Relaxed structures: InAlP2

The amount of Pb in InAlP2 was varied, by putting it in place of one In atom in cells of 32 and 16 atoms. In each cell the atoms and the lattice relaxed.

Pb substituting for In in InAlP2 (P-4m2), 12.5% Pb, spin-polarized, relaxed in r2SCAN (VASP):
{"group": "I-42m", "cell": {"a": 11.384, "c": 11.465}, "sites": [["Al", "16j", 0.0001, 0.2518, 0.2526], ["In", "2b", 0, 0, 0.5], ["In", "4c", 0, 0.5, 0], ["In", "8i", 0.249, 0.249, 0.4995], ["P", "8i", 0.1246, 0.1246, 0.6359], ["P", "8i", 0.1319, 0.1319, 0.1448], ["P", "16j", 0.1236, 0.3745, 0.8646], ["Pb", "2a", 0, 0, 0]]}

Pb substituting for In in InAlP2 (P-4m2), 12.5% Pb, spin-polarized, relaxed in PBEsol (VASP):
{"group": "I-42m", "cell": {"a": 11.364, "c": 11.414}, "sites": [["Al", "16j", 0.0002, 0.2518, 0.7475], ["In", "2b", 0, 0, 0.5], ["In", "4c", 0, 0.5, 0], ["In", "8i", 0.249, 0.249, 0.4993], ["P", "8i", 0.1247, 0.1247, 0.6355], ["P", "8i", 0.1316, 0.1316, 0.144], ["P", "16j", 0.1238, 0.3746, 0.8649], ["Pb", "2a", 0, 0, 0]]}

Pb substituting for In in InAlP2 (P-4m2), 25% Pb, relaxed in r2SCAN (VASP):
{"group": "I-4m2", "cell": {"a": 8.068, "c": 11.54}, "sites": [["Al", "8h", 0.2493, 0.2507, 0.75], ["In", "2b", 0, 0, 0.5], ["In", "4f", 0, 0.5, 0.0002], ["P", "8i", 0, 0.2504, 0.6358], ["P", "8i", 0, 0.2602, 0.1429], ["Pb", "2a", 0, 0, 0]]}

Pb substituting for In in InAlP2 (P-4m2), 25% Pb, relaxed in PBEsol (VASP):
{"group": "I-4m2", "cell": {"a": 8.048, "c": 11.484}, "sites": [["Al", "8h", 0.2489, 0.2511, 0.75], ["In", "2b", 0, 0, 0.5], ["In", "4f", 0, 0.5, 0.5003], ["P", "8i", 0, 0.2501, 0.6354], ["P", "8i", 0, 0.2601, 0.1422], ["Pb", "2a", 0, 0, 0]]}
